Crystal record: MgMn3Se3Te (P3m1)

This crystal was modelled from MgZn3Se3Te (P3m1; itself made from ZnSe by substitution) by replacing Zn by Mn.

Structure relaxed by r2SCAN in our DFT code. Relaxed separately: the hybrid HSE06 (our DFT code) and PBEsol (our DFT code).

Computing times, on virtual CPUs of a shared AMD EPYC server
Method | k-points | One run
r2SCAN (our DFT code) | 10×10×3 | 1.7 min on 2 CPUs
PBEsol (our DFT code) | 10×10×3 | 2 min on 1 CPU
r2SCAN (our DFT code, second run) | 10×10×3 | 2.3 min on 1 CPU
v2-sregTM (VASP) | 10×10×3 | not given
HSE06 (our DFT code) | 10×10×3 | 92 s on 16 CPUs
One run is the wall time to compute the 8-atom cell from scratch, at fixed geometry with those k-points, plus any analysis of its bands, orbitals and charges, which differs between methods.

Spin-orbit coupling is left out of the properties listed below, though the crystal holds Te. The formation energy's elemental references include antiferromagnetic fcc Mn. The density of states is a broadened average over interpolated bands, and can be 20% or more from the value at the Fermi level itself. Bulk MgMn3Se3Te was computed with parallel spins. At its relaxed geometry under PBEsol, the lower of two antiparallel starts ends about 200 meV per magnetic atom lower, so the moment, gap and stability given are not the ground state's.

The crystal is trigonal (P3m1). Its primitive cell in POSCAR format:
MgMn3Se3Te
1.0
0 -3.7046 2.1389
0 3.7046 2.1389
-13.8854 0 0
Mg Mn Se Te
1 3 3 1
Direct
0.6667 0.3333 0.7444
0.3333 0.6667 0.9853
0.6667 0.3333 0.2647
0.3333 0.6667 0.504
0.6667 0.3333 0.4487
0.3333 0.6667 0.6878
0.6667 0.3333 0.9306
0.3333 0.6667 0.1846

Band gap (eV): r2SCAN gives 0.73, HSE06 gives 1.27, PBEsol gives 0.00
Formation energy (eV/atom): r2SCAN gives −0.941, HSE06 gives −1.034, PBEsol gives −0.343
Spin moment per atom (μB): r2SCAN gives 1.88, HSE06 gives 1.88, PBEsol gives 1.85
Volume per atom (Å³): r2SCAN gives 27.51, HSE06 gives 27.94, PBEsol gives 26.38
Density of states at E_F (states/eV per atom): PBEsol gives 0.49
Highest phonon at Γ (cm⁻¹): r2SCAN gives 292, PBEsol gives 276

In r2SCAN the valence edge is mainly Te p; the conduction edge is mainly Mn s and Se s.

At 0 K, r2SCAN finds no imaginary vibration at the zone centre.